Relaxed structures: RhAgCu5Al

Shear strain was applied to RhAgCu5Al between [010] and [001]. The strain is the decrease of the right angle between them, in hundredths of a radian. Indices refer to the conventional cell of the ordered crystal (Pmm2). Only the atoms relaxed in the strained cells.

RhAgCu5Al (Pmm2), +1.12% shear strain between [010] and [001], relaxed in r2SCAN (VASP):
{"group": "Pm", "cell": {"a": 4.45, "b": 4.261, "c": 5.415, "beta": 90.64}, "sites": [["Ag", "1a", 0.6883, 0, 0.498], ["Al", "1a", 0.6689, 0, 0.9982], ["Cu", "1a", 0.1765, 0, 0.2344], ["Cu", "1a", 0.1766, 0, 0.7646], ["Cu", "1b", 0.3258, 0.5, 0.0018], ["Cu", "1b", 0.8286, 0.5, 0.7666], ["Cu", "1b", 0.8288, 0.5, 0.2339], ["Rh", "1b", 0.3065, 0.5, 0.5026]]}

RhAgCu5Al (Pmm2), +1.12% shear strain between [010] and [001], relaxed in PBEsol (VASP):
{"group": "Pm", "cell": {"a": 4.453, "b": 4.252, "c": 5.346, "beta": 90.64}, "sites": [["Ag", "1a", 0.6844, 0, 0.4981], ["Al", "1a", 0.6663, 0, 0.9983], ["Cu", "1a", 0.1734, 0, 0.2371], ["Cu", "1a", 0.1737, 0, 0.7619], ["Cu", "1b", 0.327, 0.5, 0.0016], ["Cu", "1b", 0.8313, 0.5, 0.2369], ["Cu", "1b", 0.8316, 0.5, 0.7638], ["Rh", "1b", 0.3123, 0.5, 0.5023]]}

RhAgCu5Al (Pmm2), +2.25% shear strain between [010] and [001], relaxed in r2SCAN (VASP):
{"group": "Pm", "cell": {"a": 4.45, "b": 4.261, "c": 5.415, "beta": 91.29}, "sites": [["Ag", "1a", 0.6881, 0, 0.4961], ["Al", "1a", 0.6687, 0, 0.9966], ["Cu", "1a", 0.1762, 0, 0.2339], ["Cu", "1a", 0.1763, 0, 0.764], ["Cu", "1b", 0.326, 0.5, 0.0034], ["Cu", "1b", 0.8289, 0.5, 0.7669], ["Cu", "1b", 0.8292, 0.5, 0.2341], ["Rh", "1b", 0.3067, 0.5, 0.5049]]}

RhAgCu5Al (Pmm2), +2.25% shear strain between [010] and [001], relaxed in PBEsol (VASP):
{"group": "Pm", "cell": {"a": 4.454, "b": 4.252, "c": 5.346, "beta": 91.29}, "sites": [["Ag", "1a", 0.6843, 0, 0.496], ["Al", "1a", 0.6661, 0, 0.9964], ["Cu", "1a", 0.1729, 0, 0.2366], ["Cu", "1a", 0.1736, 0, 0.7613], ["Cu", "1b", 0.3271, 0.5, 0.0034], ["Cu", "1b", 0.8314, 0.5, 0.2372], ["Cu", "1b", 0.8321, 0.5, 0.7642], ["Rh", "1b", 0.3125, 0.5, 0.5048]]}

RhAgCu5Al (Pmm2), +3.38% shear strain between [010] and [001], relaxed in r2SCAN (VASP) (doubtful):
{"group": "Pm", "cell": {"a": 4.45, "b": 4.261, "c": 5.416, "beta": 91.94}, "sites": [["Ag", "1a", 0.6877, 0, 0.4942], ["Al", "1a", 0.6684, 0, 0.995], ["Cu", "1a", 0.1756, 0, 0.2335], ["Cu", "1a", 0.1759, 0, 0.7636], ["Cu", "1b", 0.3262, 0.5, 0.0048], ["Cu", "1b", 0.8294, 0.5, 0.7673], ["Cu", "1b", 0.8297, 0.5, 0.2343], ["Rh", "1b", 0.3071, 0.5, 0.5074]]}

RhAgCu5Al (Pmm2), +3.38% shear strain between [010] and [001], relaxed in PBEsol (VASP):
{"group": "Pm", "cell": {"a": 4.454, "b": 4.252, "c": 5.347, "beta": 91.94}, "sites": [["Ag", "1a", 0.684, 0, 0.494], ["Al", "1a", 0.6659, 0, 0.9945], ["Cu", "1a", 0.1723, 0, 0.236], ["Cu", "1a", 0.1732, 0, 0.7609], ["Cu", "1b", 0.3273, 0.5, 0.0052], ["Cu", "1b", 0.8317, 0.5, 0.2376], ["Cu", "1b", 0.8326, 0.5, 0.7646], ["Rh", "1b", 0.3129, 0.5, 0.5073]]}
